Crystal record: NbPt2Al3 (P4/mmm)

This crystal was built from NbNi2Al3 (P4/mmm) by replacing Ni by Pt.

The geometry is from r2SCAN (VASP, 450 eV cutoff) under symmetry constraints. Values from the hybrid HSE06 (VASP) and PBEsol (VASP) follow a separate relaxation.

Computing times, on virtual CPUs of a shared Intel Xeon server
Method | k-points | One run
r2SCAN (VASP) | 13×13×4 | not given
r2SCAN (GPAW) | 13×13×4 | 2.6 min on 6 CPUs
PBEsol (VASP) | 13×13×4 | not given
SCAN (VASP) | 13×13×4 | not given
rMS-RPBEl (VASP) | 13×13×4 | not given
HSE06 (VASP) | 10×10×4 | not given
RPA@r2SCAN (VASP) | n/a | not given
PBEsol+DMFT (w2dynamics) | 16×16×4 | not given
One run is the wall time to compute the 6-atom cell from scratch, at fixed geometry with those k-points, plus any analysis of its bands, orbitals and charges, which differs between methods. HSE06 (VASP) takes its exact exchange from every second k-point along each axis. The RPA's time for a cell covers about twenty starts of its program, on the primitive cell and several k-meshes, which count as one run. DMFT's k-points and times are for primitive cells, which can have fewer atoms, and one run covers its bands and all the iterations of its loop.

HSE06 tends to make a metal's bands too wide and its moments too large, so a GGA is often nearer to measurement. The density of states is a broadened average over interpolated bands, and can be 20% or more from the value at the Fermi level itself.

data_NbPt2Al3
_symmetry_space_group_name_H-M 'P4/mmm'
_symmetry_Int_Tables_number 123
_cell_length_a 2.896
_cell_length_b 2.896
_cell_length_c 10.82
_cell_angle_alpha 90
_cell_angle_beta 90
_cell_angle_gamma 90
loop_
_atom_site_label
_atom_site_fract_x
_atom_site_fract_y
_atom_site_fract_z
Al1 0.5 0.5 0.5
Al2 0.5 0.5 0.1865
Pt1 0 0 0.3423
Nb1 0 0 0

Property | r2SCAN | HSE06 | PBEsol
Formation energy (eV/atom) | −0.802 | −0.885 | −0.741
Volume per atom (Å³) | 15.13 | 15.05 | 14.99
Bulk modulus (GPa) | 184 | n/a | 183
Density of states at E_F (states/eV per atom) | 0.40 | 0.28 | 0.43
Shear modulus (GPa) | 57 | n/a | 57
Debye temperature from elasticity (K) | 319 | n/a | 318

It has no band gap in r2SCAN, and the states at the Fermi level are mainly Pt d and Nb d. It has none in HSE06 either. Dynamical mean-field theory (PBEsol+DMFT in w2dynamics; U = 3 eV and J = 0.48 eV on Nb d) describes the paramagnet at 600 K. Such results depend on U and J. The paramagnet is a Fermi liquid. It has a mass enhancement of 1.0 and no large unscreened d moment.

At 0 K, PBEsol finds no imaginary vibration at the zone centre, though the machine-learned potential PET-OMat-S finds it unstable, with imaginary vibration in a supercell of 24 atoms (down to 33i cm⁻¹). The RPA's numerical error is about 5 meV per atom in a crystal with a clear gap and 15 in one without, or at times three times that, so it doesn't resolve smaller differences. In RPA@r2SCAN (VASP), at the r2SCAN geometry, this crystal's formation energy from the elements is −0.759 eV/atom.